Relaxed structures: Sr2HfRuO6

In Sr2HfRuO6, every Ru atom was replaced by Ti, Nb, Sn or Pb. Each began in the structure of Sr2HfRuO6, and the atoms and the lattice relaxed within its symmetry.

Sr2HfRuO6 (I4/m), spin-polarized, relaxed in SCAN (GPAW):
{"group": "I4/m", "cell": {"a": 5.635, "c": 8.082}, "sites": [["Hf", "2b", 0, 0, 0.5], ["O", "4e", 0, 0, 0.2462], ["O", "8h", 0.2074, 0.7168, 0], ["Ru", "2a", 0, 0, 0], ["Sr", "4d", 0, 0.5, 0.25]]}

Sr2HfRuO6 (I4/m), spin-polarized, relaxed in WC (SIESTA):
{"group": "I4/m", "cell": {"a": 5.619, "c": 8.056}, "sites": [["Hf", "2b", 0, 0, 0.5], ["O", "4e", 0, 0, 0.2459], ["O", "8h", 0.2053, 0.7143, 0], ["Ru", "2a", 0, 0, 0], ["Sr", "4d", 0, 0.5, 0.25]]}

Sr2HfTiO6 (I4/m), relaxed in WC (SIESTA):
{"group": "I4/m", "cell": {"a": 5.601, "c": 8.046}, "sites": [["Hf", "2b", 0, 0, 0.5], ["O", "4e", 0, 0, 0.2439], ["O", "8h", 0.2011, 0.7142, 0], ["Sr", "4d", 0, 0.5, 0.25], ["Ti", "2a", 0, 0, 0]]}

Sr2HfNbO6 (I4/m), relaxed in PBEsol (VASP):
{"group": "I4/m", "cell": {"a": 5.68, "c": 8.169}, "sites": [["Hf", "2b", 0, 0, 0.5], ["Nb", "2a", 0, 0, 0], ["O", "4e", 0, 0, 0.2475], ["O", "8h", 0.203, 0.709, 0], ["Sr", "4d", 0, 0.5, 0.25]]}

Sr2HfNbO6 (I4/m), relaxed in WC (SIESTA):
{"group": "I4/m", "cell": {"a": 5.684, "c": 8.183}, "sites": [["Hf", "2b", 0, 0, 0.5], ["Nb", "2a", 0, 0, 0], ["O", "4e", 0, 0, 0.2476], ["O", "8h", 0.2015, 0.7073, 0], ["Sr", "4d", 0, 0.5, 0.25]]}

Sr2HfSnO6 (I4/m), unstable to distortion according to a learned potential, relaxed in WC (SIESTA):
{"group": "I4/m", "cell": {"a": 5.706, "c": 8.264}, "sites": [["Hf", "2b", 0, 0, 0.5], ["O", "4e", 0, 0, 0.2513], ["O", "8h", 0.193, 0.3049, 0.5], ["Sn", "2a", 0, 0, 0], ["Sr", "4d", 0, 0.5, 0.25]]}

Sr2HfPbO6 (I4/m), unstable to distortion according to a learned potential, relaxed in PBEsol (VASP):
{"group": "I4/m", "cell": {"a": 5.779, "c": 8.398}, "sites": [["Hf", "2b", 0, 0, 0.5], ["O", "4e", 0, 0, 0.2561], ["O", "8h", 0.1801, 0.3075, 0.5], ["Pb", "2a", 0, 0, 0], ["Sr", "4d", 0, 0.5, 0.25]]}

Sr2HfPbO6 (I4/m), unstable to distortion according to a learned potential, relaxed in SCAN (GPAW):
{"group": "I4/m", "cell": {"a": 5.785, "c": 8.409}, "sites": [["Hf", "2b", 0, 0, 0.5], ["O", "4e", 0, 0, 0.2553], ["O", "8h", 0.1837, 0.3064, 0.5], ["Pb", "2a", 0, 0, 0], ["Sr", "4d", 0, 0.5, 0.25]]}

Sr2HfPbO6 (I4/m), unstable to distortion according to a learned potential, relaxed in WC (SIESTA):
{"group": "I4/m", "cell": {"a": 5.787, "c": 8.456}, "sites": [["Hf", "2b", 0, 0, 0.5], ["O", "4e", 0, 0, 0.2573], ["O", "8h", 0.1747, 0.3105, 0.5], ["Pb", "2a", 0, 0, 0], ["Sr", "4d", 0, 0.5, 0.25]]}

Sr2HfPbO6 (I4/m), held on the lattice of Sr2HfRuO6, relaxed in PBEsol (VASP):
{"group": "I4/m", "cell": {"a": 5.616, "c": 8.038}, "sites": [["Hf", "2b", 0, 0, 0.5], ["O", "4e", 0, 0, 0.2544], ["O", "8h", 0.1765, 0.3122, 0.5], ["Pb", "2a", 0, 0, 0], ["Sr", "4d", 0, 0.5, 0.25]]}

Sr2HfPbO6 (I4/m), held on the lattice of Sr2HfRuO6, relaxed in WC (SIESTA):
{"group": "I4/m", "cell": {"a": 5.619, "c": 8.056}, "sites": [["Hf", "2b", 0, 0, 0.5], ["O", "4e", 0, 0, 0.2554], ["O", "8h", 0.1725, 0.3141, 0.5], ["Pb", "2a", 0, 0, 0], ["Sr", "4d", 0, 0.5, 0.25]]}
